Relaxed structures: CaZn2P2

A uniaxial stress strained CaZn2P2 along [11-20]. Positive strain is tensile. The atoms and the rest of the lattice relaxed, so that the only stress is the imposed one.

CaZn2P2 (P-3m1), relaxed in r2SCAN (our DFT code):
{"group": "P-3m1", "cell": {"a": 4.013, "c": 6.814}, "sites": [["Ca", "1a", 0, 0, 0], ["P", "2d", "1/3", "2/3", 0.7365], ["Zn", "2d", "1/3", "2/3", 0.3668]]}

CaZn2P2 (P-3m1), relaxed in optB88-vdW (CP2K):
{"group": "P-3m1", "cell": {"a": 4.061, "c": 6.83}, "sites": [["Ca", "1a", 0, 0, 0], ["P", "2d", "1/3", "2/3", 0.7414], ["Zn", "2d", "1/3", "2/3", 0.3662]]}

CaZn2P2 (P-3m1), +1.5% uniaxial strain along [11-20], relaxed in r2SCAN (our DFT code):
{"group": "C2/m", "cell": {"a": 6.93, "b": 4.073, "c": 6.793, "beta": 90.13}, "sites": [["Ca", "2a", 0, 0, 0], ["P", "4i", 0.1667, 0.5, 0.2635], ["Zn", "4i", 0.1677, 0.5, 0.6336]]}

CaZn2P2 (P-3m1), +1.5% uniaxial strain along [11-20], relaxed in PBEsol (our DFT code):
{"group": "C2/m", "cell": {"a": 6.878, "b": 4.043, "c": 6.706, "beta": 90.15}, "sites": [["Ca", "2a", 0, 0, 0], ["P", "4i", 0.1666, 0.5, 0.2615], ["Zn", "4i", 0.1679, 0.5, 0.6339]]}

CaZn2P2 (P-3m1), +1.5% uniaxial strain along [11-20], relaxed in optB88-vdW (CP2K):
{"group": "C2/m", "cell": {"a": 7.014, "b": 4.122, "c": 6.806, "beta": 90.11}, "sites": [["Ca", "2a", 0, 0, 0], ["P", "4i", 0.1668, 0.5, 0.2586], ["Zn", "4i", 0.1674, 0.5, 0.6349]]}

CaZn2P2 (P-3m1), +3% uniaxial strain along [11-20], relaxed in r2SCAN (our DFT code):
{"group": "C2/m", "cell": {"a": 6.91, "b": 4.133, "c": 6.772, "beta": 90.24}, "sites": [["Ca", "2a", 0, 0, 0], ["P", "4i", 0.1668, 0.5, 0.2635], ["Zn", "4i", 0.1685, 0.5, 0.6338]]}

CaZn2P2 (P-3m1), +3% uniaxial strain along [11-20], relaxed in PBEsol (our DFT code):
{"group": "C2/m", "cell": {"a": 6.857, "b": 4.103, "c": 6.686, "beta": 90.28}, "sites": [["Ca", "2a", 0, 0, 0], ["P", "4i", 0.1666, 0.5, 0.2615], ["Zn", "4i", 0.1689, 0.5, 0.6343]]}

CaZn2P2 (P-3m1), +3% uniaxial strain along [11-20], relaxed in optB88-vdW (CP2K):
{"group": "C2/m", "cell": {"a": 6.995, "b": 4.183, "c": 6.782, "beta": 90.19}, "sites": [["Ca", "2a", 0, 0, 0], ["P", "4i", 0.1667, 0.5, 0.2586], ["Zn", "4i", 0.1684, 0.5, 0.6359]]}

CaZn2P2 (P-3m1), +4.5% uniaxial strain along [11-20], relaxed in r2SCAN (our DFT code):
{"group": "C2/m", "cell": {"a": 6.891, "b": 4.194, "c": 6.753, "beta": 90.34}, "sites": [["Ca", "2a", 0, 0, 0], ["P", "4i", 0.1669, 0.5, 0.2635], ["Zn", "4i", 0.1691, 0.5, 0.6338]]}

CaZn2P2 (P-3m1), +4.5% uniaxial strain along [11-20], relaxed in PBEsol (our DFT code):
{"group": "C2/m", "cell": {"a": 6.837, "b": 4.163, "c": 6.666, "beta": 90.41}, "sites": [["Ca", "2a", 0, 0, 0], ["P", "4i", 0.1667, 0.5, 0.2615], ["Zn", "4i", 0.1696, 0.5, 0.6346]]}

CaZn2P2 (P-3m1), +4.5% uniaxial strain along [11-20], relaxed in optB88-vdW (CP2K):
{"group": "C2/m", "cell": {"a": 6.976, "b": 4.244, "c": 6.758, "beta": 90.24}, "sites": [["Ca", "2a", 0, 0, 0], ["P", "4i", 0.1665, 0.5, 0.2587], ["Zn", "4i", 0.1693, 0.5, 0.6368]]}

CaZn2P2 (P-3m1), +4.5% uniaxial strain along [11-20], other dimensions held, relaxed in r2SCAN (our DFT code):
{"group": "C2/m", "cell": {"a": 6.951, "b": 4.194, "c": 6.813, "beta": 90.0}, "sites": [["Ca", "2a", 0, 0, 0], ["P", "4i", 0.1667, 0.5, 0.2645], ["Zn", "4i", 0.1689, 0.5, 0.6335]]}

CaZn2P2 (P-3m1), +4.5% uniaxial strain along [11-20], other dimensions held, relaxed in PBEsol (our DFT code):
{"group": "C2/m", "cell": {"a": 6.9, "b": 4.163, "c": 6.728, "beta": 90.0}, "sites": [["Ca", "2a", 0, 0, 0], ["P", "4i", 0.1664, 0.5, 0.2627], ["Zn", "4i", 0.1695, 0.5, 0.6342]]}

CaZn2P2 (P-3m1), +4.5% uniaxial strain along [11-20], other dimensions held, relaxed in optB88-vdW (CP2K):
{"group": "C2/m", "cell": {"a": 7.034, "b": 4.244, "c": 6.83, "beta": 90.0}, "sites": [["Ca", "2a", 0, 0, 0], ["P", "4i", 0.1668, 0.5, 0.2597], ["Zn", "4i", 0.1683, 0.5, 0.6355]]}
